Relaxed structures: In3NAs2

In In3NAs2, every In atom was replaced by Al or Ga. Each began in the structure of In3NAs2, and the atoms and the lattice relaxed within its symmetry.

In3NAs2 (P3m1), relaxed in revTPSS (VASP):
{"group": "P3m1", "cell": {"a": 4.044, "c": 10.131}, "sites": [["As", "1b", "1/3", "2/3", 0.9888], ["As", "1c", "2/3", "1/3", 0.3535], ["In", "1a", 0, 0, 0.88], ["In", "1b", "1/3", "2/3", 0.2469], ["In", "1c", "2/3", "1/3", 0.6159], ["N", "1a", 0, 0, 0.665]]}

In3NAs2 (P3m1), relaxed in mBEEF (VASP):
{"group": "P3m1", "cell": {"a": 4.075, "c": 10.035}, "sites": [["As", "1b", "1/3", "2/3", 0.9875], ["As", "1c", "2/3", "1/3", 0.3502], ["In", "1a", 0, 0, 0.8831], ["In", "1b", "1/3", "2/3", 0.2481], ["In", "1c", "2/3", "1/3", 0.6139], ["N", "1a", 0, 0, 0.6671]]}

Al3NAs2 (P3m1), unstable to distortion according to a learned potential, relaxed in revTPSS (VASP):
{"group": "P3m1", "cell": {"a": 3.714, "c": 9.239}, "sites": [["Al", "1a", 0, 0, 0.8739], ["Al", "1b", "1/3", "2/3", 0.248], ["Al", "1c", "2/3", "1/3", 0.6188], ["As", "1b", "1/3", "2/3", 0.9846], ["As", "1c", "2/3", "1/3", 0.3554], ["N", "1a", 0, 0, 0.6694]]}

Al3NAs2 (P3m1), unstable to distortion according to a learned potential, relaxed in HSE06 (our DFT code):
{"group": "P3m1", "cell": {"a": 3.712, "c": 9.208}, "sites": [["Al", "1a", 0, 0, 0.8748], ["Al", "1b", "1/3", "2/3", 0.2481], ["Al", "1c", "2/3", "1/3", 0.6177], ["As", "1b", "1/3", "2/3", 0.9843], ["As", "1c", "2/3", "1/3", 0.3546], ["N", "1a", 0, 0, 0.6705]]}

Ga3NAs2 (P3m1), relaxed in r2SCAN (our DFT code):
{"group": "P3m1", "cell": {"a": 3.757, "c": 9.227}, "sites": [["As", "1b", "1/3", "2/3", 0.9862], ["As", "1c", "2/3", "1/3", 0.35], ["Ga", "1a", 0, 0, 0.8808], ["Ga", "1b", "1/3", "2/3", 0.2484], ["Ga", "1c", "2/3", "1/3", 0.6146], ["N", "1a", 0, 0, 0.6701]]}

Ga3NAs2 (P3m1), relaxed in revTPSS (VASP):
{"group": "P3m1", "cell": {"a": 3.753, "c": 9.273}, "sites": [["As", "1b", "1/3", "2/3", 0.9867], ["As", "1c", "2/3", "1/3", 0.3514], ["Ga", "1a", 0, 0, 0.879], ["Ga", "1b", "1/3", "2/3", 0.248], ["Ga", "1c", "2/3", "1/3", 0.6163], ["N", "1a", 0, 0, 0.6685]]}

Ga3NAs2 (P3m1), relaxed in mBEEF (VASP):
{"group": "P3m1", "cell": {"a": 3.781, "c": 9.202}, "sites": [["As", "1b", "1/3", "2/3", 0.9858], ["As", "1c", "2/3", "1/3", 0.3482], ["Ga", "1a", 0, 0, 0.8814], ["Ga", "1b", "1/3", "2/3", 0.2508], ["Ga", "1c", "2/3", "1/3", 0.6138], ["N", "1a", 0, 0, 0.6702]]}

Ga3NAs2 (P3m1), relaxed in HSE06 (our DFT code):
{"group": "P3m1", "cell": {"a": 3.76, "c": 9.25}, "sites": [["As", "1b", "1/3", "2/3", 0.9861], ["As", "1c", "2/3", "1/3", 0.3505], ["Ga", "1a", 0, 0, 0.8803], ["Ga", "1b", "1/3", "2/3", 0.2483], ["Ga", "1c", "2/3", "1/3", 0.6147], ["N", "1a", 0, 0, 0.6701]]}

Ga3NAs2 (P3m1), relaxed in LDA (CP2K):
{"group": "P3m1", "cell": {"a": 3.72, "c": 9.201}, "sites": [["As", "1b", "1/3", "2/3", 0.9868], ["As", "1c", "2/3", "1/3", 0.3509], ["Ga", "1a", 0, 0, 0.8796], ["Ga", "1b", "1/3", "2/3", 0.2479], ["Ga", "1c", "2/3", "1/3", 0.6155], ["N", "1a", 0, 0, 0.6693]]}
